Relaxed structures: In2PSb

In In2PSb, every Sb atom was replaced by As or Bi. Each began in the structure of In2PSb, and the atoms and the lattice relaxed within its symmetry.

In2PBi (P3m1), relaxed in PBEsol (VASP):
{"group": "P3m1", "cell": {"a": 4.425, "c": 7.366}, "sites": [["Bi", "1c", "2/3", "1/3", 0.145], ["In", "1b", "1/3", "2/3", 0.9806], ["In", "1c", "2/3", "1/3", 0.5409], ["P", "1b", "1/3", "2/3", 0.6336]]}

In2PAs (P3m1), held on the lattice of In2PSb, relaxed in PBEsol (VASP):
{"group": "P3m1", "cell": {"a": 4.369, "c": 7.221}, "sites": [["As", "1c", "2/3", "1/3", 0.1382], ["In", "1b", "1/3", "2/3", 0.005], ["In", "1c", "2/3", "1/3", 0.5191], ["P", "1b", "1/3", "2/3", 0.6377]]}
